Crystal record: CaMg2Hf9O3 (P-3m1)

CaMg2Hf9O3 was modelled from MgTi3N (Pm-3m) by replacing Ti by Hf, then replacing 33.3% of the Mg by Ca in an ordered pattern, then replacing N by O.

r2SCAN: meta-GGA DFT (VASP), gave the structure
PBEsol: plane-wave DFT (VASP), relaxed for itself
MACE-MPA-0: machine-learned potential, relaxed for itself

Computing times, on virtual CPUs of a shared Intel Xeon server
Method | k-points | One run
r2SCAN (VASP) | 6×6×4 | 2.8 min on 6 CPUs
PBEsol (VASP) | 6×6×4 | 3.3 min on 2 CPUs
v2-sregTM (VASP) | 6×6×4 | 4.9 min on 2 CPUs
MACE-MPA-0 | n/a | under 1 s on 1 CPU
One run is the wall time to compute the 15-atom cell from scratch, at fixed geometry with those k-points, plus any analysis of its bands, orbitals and charges, which differs between methods.

The density of states is a broadened average over interpolated bands, and can be 20% or more from the value at the Fermi level itself. The k-mesh alone can make changes of about 3% in the density of states, so its trend here is hardly resolved.

The crystal is trigonal (P-3m1). Its primitive cell in extended XYZ format, in Å:
15
Lattice="4.4875 0 4.4875 0 4.4875 4.4875 -4.5009 -4.5009 4.5009" pbc="T T T"
O -2.235 -2.235 6.723
O 2.222 2.222 6.753
O -2.25 -2.25 2.25
Ca 0 0 0
Mg 0.006 0.006 4.481
Mg -0.02 -0.02 8.995
Hf 0 2.244 2.244
Hf -0.013 2.215 6.76
Hf -0.001 -2.229 6.716
Hf 2.244 0 2.244
Hf 2.215 -0.013 6.76
Hf -2.229 -0.001 6.716
Hf -2.229 -2.229 4.488
Hf 2.244 2.244 4.487
Hf 2.215 2.215 8.987

At 0 K, MACE-MPA-0 finds no imaginary vibration in a supercell of 60 atoms.

Property | r2SCAN | PBEsol | MACE-MPA-0
Formation energy (eV/atom) | −0.883 | −0.906 | −0.913
Volume per atom (Å³) | 18.13 | 17.73 | 18.25
Bulk modulus (GPa) | n/a | n/a | 114
Density of states within 0.4 eV of E_F (states/eV per atom) | 0.60 | 0.72 | n/a

It has no band gap in r2SCAN, and the states at the Fermi level are mainly Hf d and Hf p.